Relaxed structures from a DFT study of interstitial Mo in Si2ON2 (Cmc21)

They can include metastable forms and reference structures, such as a clean host or a free molecule. Learned potentials proposed many of the starting structures, and made any amorphous part.

A periodic cell (MoN32O16Si32, charge +4, atomic moments summing to 1.9 μB), relaxed in r2SCAN:
81
Lattice="8.8846 -5.5009 0 -8.8846 -5.5009 0 0 -5.5009 -9.712" pbc="T T T"
Si -2.753 -7.385 -9.707
Si 2.774 -7.385 -9.706
Mo 0.012 -12.626 -9.562
O 0.01 -14.945 -9.54
O 0.01 -10.427 -9.524
O -4.523 -12.565 -9.416
O 4.545 -12.564 -9.42
N -1.909 -11.788 -8.992
N 1.93 -11.787 -8.991
N -7.062 -11.653 -8.954
N 7.082 -11.654 -8.953
N -2.523 -14.436 -8.939
N 2.543 -14.434 -8.938
N -2.369 -8.91 -8.932
N 2.389 -8.909 -8.931
O 0.01 -12.333 -7.41
Si -5.946 -9.114 -7.251
Si -2.802 -9.066 -7.257
Si 2.821 -9.065 -7.257
Si 5.966 -9.115 -7.251
Si -1.636 -11.866 -7.22
Si 1.656 -11.865 -7.22
Si -1.538 -6.308 -7.245
Si 1.558 -6.307 -7.245
O -4.369 -9.44 -7.084
O 4.389 -9.44 -7.084
O 0.01 -6.632 -6.933
N -2.54 -13.088 -6.507
N 2.56 -13.086 -6.506
N -6.913 -10.307 -6.508
N -1.859 -10.337 -6.536
N 1.878 -10.336 -6.536
N 6.932 -10.308 -6.508
N -2.478 -7.559 -6.526
N 2.498 -7.557 -6.526
Si -2.843 -7.417 -4.852
Si 2.863 -7.417 -4.852
Si -1.55 -10.178 -4.828
Si 1.569 -10.177 -4.827
Si -5.959 -7.415 -4.816
Si 5.979 -7.416 -4.816
Si -1.554 -4.644 -4.84
Si 1.575 -4.643 -4.84
O 0.01 -9.845 -4.563
O -4.399 -7.058 -4.571
O 4.419 -7.059 -4.571
O 0.01 -4.287 -4.593
N -1.931 -11.693 -4.103
N 1.952 -11.692 -4.103
N -6.333 -8.937 -4.092
N -2.495 -8.937 -4.105
N 2.514 -8.936 -4.105
N 6.353 -8.939 -4.092
N -1.873 -6.192 -4.096
N 1.893 -6.192 -4.096
Si -2.844 -9.112 -2.442
Si 2.862 -9.111 -2.442
Si -7.32 -6.341 -2.436
Si -1.605 -6.318 -2.44
Si 1.622 -6.316 -2.44
Si 7.34 -6.342 -2.436
Si -2.899 -3.551 -2.43
Si 2.918 -3.55 -2.429
O 0.01 -12.184 -2.168
O -4.407 -9.359 -2.107
O 4.425 -9.357 -2.108
O 0.009 -6.682 -1.974
N -1.909 -10.326 -1.672
N 1.928 -10.325 -1.672
N -6.394 -7.567 -1.663
N 6.415 -7.569 -1.663
N -1.975 -4.821 -1.68
N 1.993 -4.82 -1.68
N -2.431 -7.599 -1.622
N 2.447 -7.597 -1.621
Si -3.017 -7.496 -0.012
Si 3.038 -7.494 -0.013
Si -1.643 -4.675 -0.037
Si 1.662 -4.674 -0.037
Si -7.298 -4.636 -0.012
Si 7.318 -4.637 -0.012

A periodic cell (MoN32O16Si32, charge +2, atomic moments summing to 1.8 μB), relaxed in r2SCAN:
81
Lattice="8.8846 -5.5009 0 -8.8846 -5.5009 0 0 -5.5009 -9.712" pbc="T T T"
O -4.46 -12.61 -9.457
O 4.44 -12.615 -9.455
O -0.009 -9.881 -9.479
O -0.01 -15.301 -9.386
N -2.555 -14.452 -8.97
N 2.533 -14.453 -8.97
N -6.95 -11.702 -8.989
N -1.945 -11.716 -8.98
N 1.926 -11.717 -8.98
N 6.928 -11.701 -8.989
N -2.474 -8.951 -8.979
N 2.457 -8.951 -8.979
Si -1.58 -11.9 -7.314
Si 1.56 -11.901 -7.314
Si -5.87 -9.051 -7.316
Si -2.761 -9.122 -7.305
Si 2.741 -9.123 -7.305
Si 5.85 -9.05 -7.316
Si -1.662 -6.308 -7.327
Si 1.641 -6.309 -7.326
Mo -0.009 -15.003 -7.155
O -0.01 -12.495 -7.108
O -0.01 -6.185 -7.06
O -4.334 -9.425 -7.025
O 4.314 -9.425 -7.023
N -2.592 -13.07 -6.552
N 2.572 -13.071 -6.552
N -1.822 -10.365 -6.557
N 1.802 -10.367 -6.558
N -6.827 -10.294 -6.549
N 6.809 -10.292 -6.549
N -2.383 -7.613 -6.529
N 2.362 -7.614 -6.529
O -0.009 -4.298 -4.962
Si -1.561 -10.215 -4.854
Si 1.542 -10.216 -4.854
Si -2.825 -7.457 -4.863
Si 2.805 -7.458 -4.863
Si -5.97 -7.421 -4.864
Si 5.951 -7.42 -4.864
Si -1.661 -4.672 -4.852
Si 1.642 -4.673 -4.852
O -4.394 -7.106 -4.649
O 4.375 -7.107 -4.649
O -0.01 -9.898 -4.532
N -1.983 -11.711 -4.113
N 1.963 -11.712 -4.113
N -2.492 -8.966 -4.123
N 2.473 -8.966 -4.123
N -6.378 -8.932 -4.102
N 6.36 -8.931 -4.101
N -1.904 -6.192 -4.12
N 1.885 -6.193 -4.12
Si -2.87 -9.106 -2.45
Si 2.849 -9.107 -2.449
Si -7.326 -6.363 -2.444
Si 7.304 -6.362 -2.443
Si -1.576 -6.349 -2.429
Si 1.556 -6.349 -2.429
Si -2.901 -3.599 -2.425
Si 2.881 -3.599 -2.424
O -0.011 -12.213 -2.216
O -4.437 -9.446 -2.192
O 4.417 -9.448 -2.194
O -0.01 -6.676 -2.168
N -1.918 -10.333 -1.692
N 1.897 -10.334 -1.692
N -6.38 -7.587 -1.689
N -2.519 -7.588 -1.7
N 2.499 -7.589 -1.701
N 6.358 -7.587 -1.689
N -1.955 -4.837 -1.694
N 1.936 -4.838 -1.694
Si -2.897 -7.429 -0.034
Si 2.876 -7.431 -0.034
Si -7.291 -4.681 -0.02
Si -1.572 -4.701 -0.026
Si 1.553 -4.701 -0.026
Si 7.27 -4.681 -0.02
Si -2.885 -1.954 -0.024
Si 2.864 -1.954 -0.024

A periodic cell (MoN32O16Si32, atomic moments summing to 1.7 μB), relaxed in r2SCAN:
81
Lattice="8.8846 -5.5009 0 -8.8846 -5.5009 0 0 -5.5009 -9.712" pbc="T T T"
O 0.045 -15.353 -9.488
O -4.437 -12.649 -9.465
O 4.408 -12.553 -9.483
O -0.001 -9.763 -9.532
N 2.471 -14.436 -8.972
Mo -0.136 -13.017 -8.976
N -6.92 -11.727 -8.981
N 1.8 -11.747 -9.024
N -1.888 -11.644 -9.035
N 6.915 -11.649 -8.973
N 2.516 -8.993 -8.997
N -2.519 -8.91 -8.991
N -2.283 -14.309 -8.946
Si 2.872 -9.154 -7.317
Si -6.003 -9.086 -7.287
Si -2.843 -9.1 -7.303
Si 6.052 -9.023 -7.28
Si 1.588 -6.369 -7.303
Si -1.574 -6.316 -7.297
Si 1.295 -11.958 -7.177
O 4.481 -9.416 -7.171
Si -1.307 -11.91 -7.135
O -4.427 -9.414 -7.075
O 0.002 -6.654 -7.094
N -6.922 -10.356 -6.559
N 1.92 -10.371 -6.58
N -1.873 -10.306 -6.569
N 6.965 -10.292 -6.553
N -2.497 -7.561 -6.563
N 2.503 -7.622 -6.566
N 2.479 -13.102 -6.543
N -2.52 -13.031 -6.517
O 0.009 -12.007 -6.047
Si -1.529 -10.156 -4.885
Si 1.544 -10.215 -4.9
Si 2.857 -7.464 -4.888
Si -6.012 -7.437 -4.883
Si -2.865 -7.413 -4.89
Si 5.994 -7.382 -4.859
Si 1.58 -4.691 -4.886
Si -1.562 -4.638 -4.876
O -4.437 -7.106 -4.646
O 4.415 -7.101 -4.606
O 0.014 -4.339 -4.631
O 0.015 -9.771 -4.526
N 1.981 -11.695 -4.104
N -1.999 -11.63 -4.093
N -6.364 -8.963 -4.13
N 2.516 -8.978 -4.145
N -2.487 -8.914 -4.135
N 6.397 -8.898 -4.12
N -1.944 -6.157 -4.139
N 1.911 -6.221 -4.144
Si -2.872 -9.061 -2.473
Si 2.879 -9.105 -2.477
Si -7.303 -6.354 -2.459
Si 1.564 -6.353 -2.469
Si -1.586 -6.299 -2.47
Si 7.306 -6.304 -2.452
Si 2.877 -3.606 -2.461
Si -2.869 -3.546 -2.459
O -0.004 -12.137 -2.205
O -4.433 -9.419 -2.196
O 4.452 -9.397 -2.198
O -0.018 -6.665 -2.176
N 1.981 -10.354 -1.694
N -1.933 -10.285 -1.686
N -6.392 -7.604 -1.693
N 2.483 -7.601 -1.712
N -2.533 -7.536 -1.723
N 6.371 -7.537 -1.687
N -1.929 -4.78 -1.723
N 1.947 -4.848 -1.715
Si -2.871 -7.358 -0.049
Si 2.85 -7.423 -0.037
Si -7.243 -4.73 -0.033
Si 1.551 -4.687 -0.045
Si 7.324 -4.68 -0.033
Si -1.569 -4.614 -0.049
Si 2.874 -1.98 -0.025
Si -2.901 -1.898 -0.019

A periodic cell (MoN32O16Si32, charge -2), relaxed in r2SCAN:
81
Lattice="8.8846 -5.5009 0 -8.8846 -5.5009 0 0 -5.5009 -9.712" pbc="T T T"
O -0.013 -15.185 -9.57
O -4.489 -12.571 -9.488
O 4.48 -12.578 -9.492
O -0.009 -9.919 -9.493
N -2.56 -14.435 -9.004
N 2.529 -14.415 -9.005
N -1.988 -11.689 -8.963
N 1.989 -11.668 -8.965
N 7.022 -11.666 -9.016
N -7.035 -11.649 -9.015
N -2.471 -8.914 -8.966
N 2.448 -8.894 -8.97
Si -1.587 -11.835 -7.307
Si 1.596 -11.816 -7.308
Si -5.977 -9.117 -7.324
Si 5.957 -9.134 -7.322
Si -2.821 -9.026 -7.288
Si 2.799 -9 -7.292
O -0.007 -7.31 -7.314
Si -1.357 -6.32 -7.315
Si 1.334 -6.308 -7.317
O 0.006 -12.17 -7.103
O -4.401 -9.371 -7.068
O 4.377 -9.335 -7.064
Mo -0.036 -4.001 -6.675
N 2.445 -13.111 -6.553
N 6.832 -10.383 -6.58
N -6.886 -10.35 -6.586
N 1.927 -10.304 -6.552
N -2.467 -7.524 -6.563
N 2.449 -7.498 -6.566
N -2.412 -13.145 -6.546
N -1.941 -10.328 -6.549
Si -1.587 -10.158 -4.872
Si 1.577 -10.143 -4.874
Si -6.03 -7.453 -4.868
Si 6.028 -7.469 -4.868
Si -2.843 -7.351 -4.906
Si 2.835 -7.332 -4.911
Si 1.218 -4.564 -4.754
O -4.449 -7.101 -4.676
O 4.448 -7.094 -4.705
Si -1.244 -4.58 -4.743
O -0.006 -9.856 -4.625
N -1.964 -11.676 -4.133
N 1.961 -11.659 -4.134
N -6.434 -8.921 -4.102
N -2.501 -8.9 -4.141
N 2.488 -8.881 -4.145
N 6.405 -8.939 -4.095
N -1.901 -6.158 -4.123
N 1.893 -6.14 -4.128
O -0.007 -4.487 -3.531
Si -2.88 -9.045 -2.472
Si 2.861 -9.028 -2.474
Si -7.309 -6.304 -2.463
Si -1.541 -6.3 -2.457
Si 1.524 -6.282 -2.463
Si 7.299 -6.319 -2.46
Si 2.847 -3.562 -2.455
Si -2.868 -3.576 -2.447
O -0.004 -12.102 -2.23
O -4.451 -9.365 -2.222
O 4.428 -9.362 -2.21
O -0.006 -6.728 -2.067
N -1.967 -10.302 -1.717
N 1.942 -10.283 -1.721
N 6.402 -7.565 -1.686
N -6.406 -7.547 -1.69
N -2.516 -7.545 -1.704
N 2.506 -7.525 -1.708
N 1.997 -4.821 -1.653
N -2.021 -4.84 -1.648
Si -2.917 -7.413 -0.04
Si 2.904 -7.399 -0.044
Si -1.595 -4.681 -0.011
Si 1.579 -4.666 -0.015
Si -7.326 -4.634 -0.045
Si 7.304 -4.648 -0.043
Si -2.817 -1.894 -0.008
Si 2.806 -1.877 -0.011

A periodic cell (MoN32O16Si32, charge -2, atomic moments summing to 1.7 μB), relaxed in r2SCAN:
81
Lattice="8.8846 -5.5009 0 -8.8846 -5.5009 0 0 -5.5009 -9.712" pbc="T T T"
O -0.023 -15.204 -9.505
O -4.487 -12.556 -9.507
O 4.472 -12.586 -9.494
O -0.004 -9.91 -9.513
N -2.574 -14.424 -8.996
N 2.521 -14.412 -8.964
N -1.975 -11.681 -8.971
N 1.977 -11.665 -8.957
N 6.991 -11.661 -9.014
N -7.015 -11.647 -8.985
N -2.47 -8.912 -8.976
N 2.454 -8.894 -8.964
O -0.033 -7.468 -7.461
Si -1.584 -11.832 -7.308
Si 1.588 -11.817 -7.295
Si -5.96 -9.075 -7.278
Si 5.938 -9.092 -7.303
Si -2.804 -9.02 -7.294
Si 2.774 -8.994 -7.281
Si -1.32 -6.384 -7.33
Si 1.237 -6.363 -7.313
O 0.003 -12.226 -7.092
O -4.379 -9.364 -7.061
O 4.353 -9.321 -7.039
Mo -0.014 -4.216 -6.883
N -2.513 -13.068 -6.564
N 6.833 -10.351 -6.578
N -1.905 -10.309 -6.558
N 2.532 -13.038 -6.545
N -6.861 -10.3 -6.506
N 1.889 -10.293 -6.545
N -2.465 -7.517 -6.55
N 2.404 -7.497 -6.536
Si -1.585 -10.153 -4.876
Si 1.564 -10.145 -4.864
Si -6.009 -7.424 -4.858
Si 2.83 -7.357 -4.892
Si 6.015 -7.448 -4.88
Si -2.837 -7.35 -4.895
Si -1.235 -4.608 -4.801
Si 1.288 -4.63 -4.779
O 4.434 -7.125 -4.653
O -0.012 -9.862 -4.588
O -4.432 -7.092 -4.614
N -1.981 -11.661 -4.132
N 1.966 -11.65 -4.116
N -6.456 -8.902 -4.114
N -2.495 -8.897 -4.142
N 2.471 -8.892 -4.127
N 6.461 -8.921 -4.129
N -1.886 -6.155 -4.129
N 1.919 -6.155 -4.1
O 0.021 -4.457 -3.639
Si -2.884 -9.032 -2.475
Si 2.868 -9.035 -2.462
Si -1.54 -6.297 -2.459
Si 7.29 -6.303 -2.462
Si -2.845 -3.568 -2.478
Si 2.833 -3.553 -2.459
Si -7.315 -6.295 -2.448
Si 1.543 -6.293 -2.44
O 4.446 -9.362 -2.259
O -0.012 -12.085 -2.229
O -4.46 -9.342 -2.244
O 0 -6.698 -2.081
N -1.973 -10.289 -1.713
N 1.948 -10.282 -1.691
N 6.396 -7.558 -1.7
N -6.425 -7.547 -1.681
N -2.509 -7.538 -1.703
N 2.504 -7.54 -1.684
N -2 -4.825 -1.668
N 2 -4.82 -1.651
Si -2.915 -7.4 -0.038
Si 2.895 -7.402 -0.019
Si -1.588 -4.673 -0.022
Si 1.583 -4.662 -0.009
Si -7.317 -4.639 -0.011
Si 7.277 -4.646 -0.034
Si -2.827 -1.898 -0.017
Si 2.807 -1.876 0

A periodic cell (MoN32O16Si32, charge -4), relaxed in r2SCAN:
81
Lattice="8.8846 -5.5009 0 -8.8846 -5.5009 0 0 -5.5009 -9.712" pbc="T T T"
Si -7.304 -10.141 -9.708
Si 7.289 -10.142 -9.708
O -0.007 -15.198 -9.521
O -4.493 -12.57 -9.515
O 4.479 -12.572 -9.518
O -0.007 -9.95 -9.515
N -2.571 -14.411 -8.988
N 2.554 -14.41 -8.988
N -1.997 -11.669 -8.962
N 1.984 -11.668 -8.962
N -6.998 -11.646 -9.001
N 6.984 -11.647 -9.001
N -2.439 -8.89 -8.981
N 2.424 -8.889 -8.981
O -0.007 -7.499 -7.581
Si -1.597 -11.832 -7.301
Si 1.584 -11.831 -7.301
Si -5.933 -9.091 -7.284
Si 5.919 -9.092 -7.284
Si -2.745 -8.979 -7.292
Si 2.731 -8.978 -7.292
Si -1.248 -6.331 -7.277
Si 1.233 -6.331 -7.278
O -0.007 -12.214 -7.116
O -4.321 -9.24 -7.112
O 4.306 -9.236 -7.109
Mo -0.008 -4.391 -6.831
N -2.537 -13.041 -6.555
N 2.525 -13.039 -6.556
N -1.898 -10.304 -6.553
N 1.881 -10.302 -6.553
N -6.623 -10.363 -6.507
N 6.607 -10.366 -6.508
N -2.378 -7.524 -6.514
N 2.363 -7.522 -6.515
Si -1.586 -10.145 -4.871
Si 1.572 -10.144 -4.871
Si -6.029 -7.454 -4.87
Si 6.015 -7.455 -4.87
Si -2.843 -7.351 -4.896
Si 2.828 -7.349 -4.897
Si -1.266 -4.662 -4.859
Si 1.251 -4.662 -4.86
O -0.007 -9.856 -4.588
O -4.447 -7.124 -4.642
O 4.433 -7.121 -4.644
N -1.98 -11.652 -4.124
N 1.968 -11.651 -4.124
N -6.478 -8.907 -4.108
N -2.499 -8.902 -4.125
N 2.485 -8.901 -4.126
N 6.461 -8.909 -4.108
N -1.948 -6.163 -4.09
N 1.933 -6.164 -4.09
O -0.006 -4.537 -3.612
Si -2.884 -9.028 -2.458
Si 2.868 -9.026 -2.458
Si -7.306 -6.29 -2.453
Si -1.537 -6.277 -2.457
Si 1.519 -6.276 -2.458
Si 7.293 -6.291 -2.452
Si -2.837 -3.556 -2.476
Si 2.821 -3.555 -2.477
O -0.007 -12.076 -2.236
O -4.465 -9.345 -2.237
O 4.449 -9.343 -2.236
O -0.009 -6.728 -2.05
N -1.967 -10.279 -1.697
N 1.95 -10.278 -1.698
N -6.419 -7.545 -1.691
N -2.514 -7.53 -1.693
N 2.497 -7.528 -1.692
N 6.406 -7.547 -1.692
N -2.01 -4.817 -1.651
N 1.994 -4.816 -1.652
Si -2.918 -7.405 -0.029
Si 2.903 -7.405 -0.03
Si -1.594 -4.669 -0.014
Si 1.58 -4.668 -0.015
Si -2.81 -1.873 -0.006
Si 2.795 -1.872 -0.005

A periodic cell (MoN32O16Si32, charge -3, atomic moments summing to 0.9 μB), relaxed in r2SCAN:
81
Lattice="8.8846 -5.5009 0 -8.8846 -5.5009 0 0 -5.5009 -9.712" pbc="T T T"
O -0.008 -15.187 -9.522
O -4.491 -12.574 -9.504
O 4.476 -12.576 -9.506
O -0.007 -9.934 -9.512
N -2.562 -14.419 -8.985
N 2.545 -14.418 -8.985
N -1.991 -11.675 -8.961
N 1.977 -11.675 -8.961
N -7.01 -11.648 -9.009
N 6.995 -11.648 -9.01
N -2.454 -8.899 -8.973
N 2.44 -8.898 -8.973
O -0.009 -7.445 -7.519
Si -1.596 -11.838 -7.3
Si 1.583 -11.838 -7.3
Si -5.948 -9.111 -7.291
Si 5.933 -9.111 -7.291
Si -2.773 -8.999 -7.288
Si 2.757 -8.998 -7.287
Si -1.275 -6.328 -7.315
Si 1.257 -6.328 -7.314
O -0.007 -12.232 -7.103
O -4.35 -9.313 -7.072
O 4.335 -9.309 -7.068
Mo -0.008 -4.233 -6.773
N -2.526 -13.069 -6.556
N 2.512 -13.068 -6.556
N -1.902 -10.312 -6.552
N 1.888 -10.312 -6.552
N -6.749 -10.381 -6.538
N 6.734 -10.383 -6.54
N -2.403 -7.52 -6.537
N 2.385 -7.519 -6.537
Si -1.584 -10.151 -4.871
Si 1.571 -10.15 -4.87
Si -6.016 -7.447 -4.872
Si 6.002 -7.447 -4.872
Si -2.831 -7.345 -4.901
Si 2.816 -7.344 -4.902
Si -1.26 -4.606 -4.815
Si 1.246 -4.606 -4.815
O -4.436 -7.109 -4.652
O 4.422 -7.106 -4.655
O -0.007 -9.867 -4.59
N -1.986 -11.658 -4.125
N 1.973 -11.657 -4.124
N -6.453 -8.91 -4.11
N -2.49 -8.894 -4.134
N 2.476 -8.893 -4.134
N 6.436 -8.911 -4.111
N -1.917 -6.15 -4.109
N 1.902 -6.151 -4.109
O -0.007 -4.486 -3.603
Si -2.877 -9.027 -2.466
Si 2.862 -9.027 -2.466
Si -7.308 -6.295 -2.454
Si -1.539 -6.28 -2.458
Si 1.523 -6.28 -2.458
Si 7.293 -6.296 -2.454
Si -2.851 -3.559 -2.467
Si 2.835 -3.559 -2.467
O -0.007 -12.085 -2.237
O -4.455 -9.346 -2.237
O 4.439 -9.345 -2.235
O -0.008 -6.707 -2.059
N -1.963 -10.28 -1.704
N 1.947 -10.28 -1.703
N -6.417 -7.549 -1.69
N -2.51 -7.531 -1.695
N 2.493 -7.531 -1.695
N 6.402 -7.549 -1.691
N -2.016 -4.821 -1.652
N 2 -4.821 -1.652
Si -2.916 -7.405 -0.03
Si 2.9 -7.406 -0.03
Si -1.595 -4.672 -0.014
Si 1.581 -4.671 -0.013
Si -7.312 -4.637 -0.014
Si 7.297 -4.638 -0.015
Si -2.816 -1.881 -0.006
Si 2.801 -1.88 -0.006

A periodic cell (MoN32O16Si32, charge -1, atomic moments summing to 0.9 μB), relaxed in r2SCAN:
81
Lattice="8.8846 -5.5009 0 -8.8846 -5.5009 0 0 -5.5009 -9.712" pbc="T T T"
O 0 -9.735 -9.578
O 0.057 -15.352 -9.504
O -4.447 -12.664 -9.486
O 4.415 -12.556 -9.503
N 1.817 -11.753 -9.052
N 2.51 -14.448 -8.983
N -6.924 -11.732 -8.983
N -1.941 -11.617 -9.045
N 6.921 -11.639 -8.973
N 2.506 -9.002 -8.999
N -2.506 -8.898 -8.987
N -2.294 -14.301 -8.944
Mo -0.15 -12.923 -8.92
Si 2.854 -9.181 -7.319
Si -5.995 -9.072 -7.288
Si -2.825 -9.113 -7.301
Si 6.049 -9 -7.279
Si 1.593 -6.37 -7.305
Si -1.577 -6.306 -7.296
Si 1.196 -12.014 -7.174
O 4.473 -9.412 -7.164
Si -1.234 -11.936 -7.106
O -4.415 -9.41 -7.069
O 0.002 -6.639 -7.089
N -6.905 -10.359 -6.565
N 1.889 -10.392 -6.593
N -1.851 -10.31 -6.564
N 6.953 -10.286 -6.552
N -2.49 -7.561 -6.563
N 2.495 -7.635 -6.571
N 2.487 -13.095 -6.54
N -2.537 -13.013 -6.506
O 0.005 -12.018 -5.91
Si -1.522 -10.167 -4.885
Si 1.525 -10.245 -4.917
Si 2.848 -7.481 -4.894
Si -6.008 -7.439 -4.891
Si -2.86 -7.415 -4.891
Si 5.987 -7.378 -4.858
Si 1.589 -4.693 -4.895
Si -1.563 -4.631 -4.88
O -4.431 -7.111 -4.639
O 4.403 -7.117 -4.594
O 0.019 -4.35 -4.644
O 0.015 -9.767 -4.491
N 2.507 -8.997 -4.16
N 1.915 -6.225 -4.153
N 2.003 -11.698 -4.091
N -2.031 -11.618 -4.074
N -6.359 -8.966 -4.132
N -2.479 -8.915 -4.136
N 6.407 -8.89 -4.116
N -1.952 -6.149 -4.142
Si -2.866 -9.057 -2.474
Si 2.879 -9.111 -2.493
Si -7.3 -6.355 -2.457
Si 1.568 -6.358 -2.477
Si -1.588 -6.293 -2.471
Si 2.875 -3.611 -2.463
Si -2.861 -3.542 -2.457
Si 7.302 -6.295 -2.446
O -0.005 -12.126 -2.21
O -4.43 -9.414 -2.202
O 4.456 -9.394 -2.213
O -0.018 -6.666 -2.221
N 1.991 -10.357 -1.693
N -1.931 -10.277 -1.676
N -6.402 -7.613 -1.691
N 2.487 -7.61 -1.728
N -2.53 -7.535 -1.727
N 6.378 -7.534 -1.681
N 1.949 -4.852 -1.726
N -1.926 -4.774 -1.729
Si 2.847 -7.42 -0.046
Si -2.868 -7.343 -0.048
Si -7.237 -4.725 -0.031
Si 1.545 -4.71 -0.046
Si 7.334 -4.657 -0.021
Si -1.568 -4.619 -0.045
Si 2.865 -1.992 -0.023
Si -2.893 -1.892 -0.013

A periodic cell (MoN32O16Si32, charge +1, atomic moments summing to 4.3 μB), relaxed in r2SCAN:
81
Lattice="8.8846 -5.5009 0 -8.8846 -5.5009 0 0 -5.5009 -9.712" pbc="T T T"
O -0.009 -15.365 -9.527
O -4.456 -12.62 -9.473
O 4.436 -12.619 -9.474
O -0.01 -9.871 -9.475
N -2.516 -14.466 -8.982
N 2.497 -14.466 -8.983
N -6.955 -11.708 -8.976
N -1.956 -11.706 -8.978
N 1.936 -11.707 -8.978
N 6.935 -11.708 -8.976
N -2.507 -8.955 -8.977
N 2.487 -8.955 -8.977
Mo -0.008 -14.414 -7.256
Si -1.618 -11.81 -7.306
Si 1.598 -11.81 -7.306
Si -5.991 -9.094 -7.309
Si -2.876 -9.091 -7.306
Si 2.856 -9.092 -7.306
Si 5.971 -9.094 -7.309
Si -1.586 -6.371 -7.306
Si 1.566 -6.372 -7.306
O -0.01 -12.114 -7.033
O -4.442 -9.446 -7.046
O 4.422 -9.447 -7.046
O -0.01 -6.689 -7.048
N -2.516 -13.082 -6.552
N 2.495 -13.082 -6.552
N -6.97 -10.33 -6.548
N -1.954 -10.319 -6.539
N 1.934 -10.32 -6.54
N 6.951 -10.329 -6.548
N -2.528 -7.581 -6.546
N 2.508 -7.582 -6.546
Si -1.579 -10.19 -4.865
Si 1.559 -10.19 -4.865
Si -2.893 -7.452 -4.868
Si 2.874 -7.453 -4.868
Si -6.028 -7.443 -4.866
Si 6.008 -7.443 -4.866
Si -1.597 -4.713 -4.839
Si 1.578 -4.713 -4.839
O -0.01 -9.854 -4.623
O -4.461 -7.116 -4.623
O 4.441 -7.116 -4.622
O -0.009 -4.423 -4.587
N -1.938 -11.712 -4.128
N 1.918 -11.712 -4.128
N -6.394 -8.958 -4.119
N -2.521 -8.96 -4.121
N 2.501 -8.96 -4.12
N 6.375 -8.958 -4.119
N -1.968 -6.218 -4.112
N 1.949 -6.219 -4.111
Si -2.892 -9.106 -2.451
Si 2.871 -9.106 -2.45
Si -7.326 -6.362 -2.454
Si 7.305 -6.361 -2.453
Si -1.582 -6.363 -2.441
Si 1.561 -6.363 -2.441
Si -2.879 -3.607 -2.441
Si 2.858 -3.607 -2.441
O -0.01 -12.182 -2.191
O -4.458 -9.436 -2.191
O 4.438 -9.436 -2.192
O -0.01 -6.693 -2.203
N -1.966 -10.352 -1.707
N 1.945 -10.353 -1.707
N -6.398 -7.596 -1.694
N -2.513 -7.6 -1.691
N 2.492 -7.6 -1.691
N 6.377 -7.596 -1.694
N -1.948 -4.847 -1.693
N 1.927 -4.847 -1.693
Si -2.888 -7.443 -0.027
Si 2.868 -7.443 -0.027
Si -7.296 -4.711 -0.048
Si -1.579 -4.691 -0.023
Si 1.559 -4.692 -0.023
Si 7.278 -4.711 -0.048
Si -2.88 -1.949 -0.025
Si 2.86 -1.949 -0.025

A periodic cell (MoN32O16Si32, charge +3, atomic moments summing to 0.9 μB), relaxed in r2SCAN:
81
Lattice="8.8846 -5.5009 0 -8.8846 -5.5009 0 0 -5.5009 -9.712" pbc="T T T"
O 0.003 -15.245 -9.58
O 0.003 -9.783 -9.45
O -4.417 -12.626 -9.414
O 4.422 -12.623 -9.413
Mo 0.003 -13.233 -9.076
N -6.912 -11.672 -8.961
N -1.781 -11.743 -9.009
N 1.786 -11.744 -9.009
N 6.918 -11.672 -8.961
N -2.513 -8.951 -8.976
N 2.516 -8.95 -8.976
N -2.243 -14.325 -8.925
N 2.249 -14.324 -8.925
Si -6.064 -9.073 -7.258
Si -2.902 -9.06 -7.304
Si 2.907 -9.06 -7.303
Si 6.069 -9.073 -7.258
Si -1.569 -6.338 -7.277
Si 1.574 -6.337 -7.277
O 0.002 -12.237 -7.202
Si -1.645 -11.799 -7.244
Si 1.65 -11.799 -7.244
O -4.488 -9.415 -7.18
O 4.492 -9.416 -7.181
O 0.002 -6.689 -7.103
N -2.511 -13.055 -6.514
N 2.515 -13.054 -6.514
N -6.983 -10.313 -6.528
N -1.965 -10.302 -6.539
N 1.97 -10.303 -6.539
N 6.988 -10.313 -6.528
N -2.525 -7.562 -6.542
N 2.53 -7.562 -6.542
Si -1.574 -10.162 -4.851
Si 1.579 -10.161 -4.851
Si -2.861 -7.411 -4.857
Si 2.866 -7.411 -4.858
Si -5.986 -7.412 -4.829
Si 5.992 -7.412 -4.828
Si -1.55 -4.661 -4.843
Si 1.555 -4.661 -4.842
O 0.003 -9.833 -4.658
O -4.423 -7.057 -4.588
O 4.429 -7.057 -4.588
O 0.003 -4.284 -4.572
N -1.923 -11.686 -4.114
N 1.928 -11.685 -4.114
N -6.356 -8.94 -4.115
N -2.52 -8.936 -4.118
N 2.525 -8.935 -4.118
N 6.361 -8.94 -4.114
N -1.874 -6.2 -4.111
N 1.879 -6.2 -4.111
Si -2.909 -9.09 -2.462
Si 2.913 -9.09 -2.462
Si -7.311 -6.341 -2.443
Si -1.558 -6.347 -2.436
Si 1.563 -6.346 -2.437
Si 7.315 -6.341 -2.442
Si -2.864 -3.588 -2.442
Si 2.868 -3.588 -2.441
O 0.002 -12.114 -2.141
O -4.458 -9.428 -2.147
O 4.463 -9.429 -2.147
O 0.002 -6.752 -1.997
N -1.982 -10.326 -1.694
N 1.986 -10.326 -1.694
N -6.378 -7.574 -1.68
N -2.526 -7.574 -1.703
N 2.532 -7.574 -1.703
N 6.382 -7.575 -1.68
N -1.911 -4.826 -1.694
N 1.915 -4.826 -1.694
Si -2.879 -7.411 -0.052
Si 2.885 -7.411 -0.053
Si -7.257 -4.722 -0.054
Si 7.262 -4.723 -0.054
Si -1.544 -4.619 -0.042
Si 1.549 -4.619 -0.042
Si -2.881 -1.936 -0.017
Si 2.886 -1.936 -0.017
